Crystal record: Sc4Pt3Zn (P4/mmm)

This crystal was built from Sc4Pd3Zn (P4/mmm) by replacing Pd by Pt.

The geometry is from PBEsol (VASP, 520 eV cutoff) under symmetry constraints. Values from the machine-learned potential MACE-MPA-0 and r2SCAN (GPAW) follow a separate relaxation.

Computing times, on virtual CPUs of a shared Intel Xeon server
Method | k-points | One run
PBEsol (VASP) | 11×11×3 | not given
r2SCAN (GPAW) | 11×11×3 | 4 min on 8 CPUs
MACE-MPA-0 | n/a | under 1 s on 1 CPU
One run is the wall time to compute the 8-atom cell from scratch, at fixed geometry with those k-points, plus any analysis of its bands, orbitals and charges, which differs between methods.

PBEsol: This metal's shear constants change too much with the k-mesh or smearing to give. The density of states is a broadened average over interpolated bands, and can be 20% or more from the value at the Fermi level itself.

Tetragonal, P4/mmm (No. 123), with a = 3.308 Å, c = 12.738 Å
Sc 2g (0, 0, 0.1239), 2g (0, 0, 0.3714)
Zn 1d (1/2, 1/2, 1/2)
Pt 1c (1/2, 1/2, 0), 2h (1/2, 1/2, 0.2484)

Property | Method and value
Formation energy (eV/atom) | PBEsol gives −1.017, MACE-MPA-0 gives −1.033, r2SCAN gives −1.113
Volume per atom (Å³) | PBEsol gives 17.42, MACE-MPA-0 gives 18.03, r2SCAN gives 17.89
Bulk modulus (GPa) | PBEsol gives 129, MACE-MPA-0 gives 112
Density of states at E_F (states/eV per atom) | PBEsol gives 0.58, r2SCAN gives 0.48

It has no band gap in PBEsol, and the states at the Fermi level are mainly Sc d and Pt d.

At 0 K, PBEsol finds no imaginary vibration at the zone centre.